Relaxed structures: TiCo2Al2

Superlattices of TiCo2Al2 and TiNi2Al2 were built with (11-20) interfaces. Each has n planes of Co and then n of Ni, and n was varied. Each stands free: its atoms and lattice relaxed, so the two kinds of layer share one in-plane lattice. The two pure crystals are given unstrained, in the same structure.

TiNi2Al2 (R3m), relaxed in PBEsol (VASP):
{"group": "R3m", "cell": {"a": 2.727, "c": 30.614}, "sites": [["Al", "3a", 0, 0, 0.5933], ["Al", "3a", 0, 0, 0.8012], ["Ni", "3a", 0, 0, 0.1972], ["Ni", "3a", 0, 0, 0.4044], ["Ti", "3a", 0, 0, 0.0039]]}
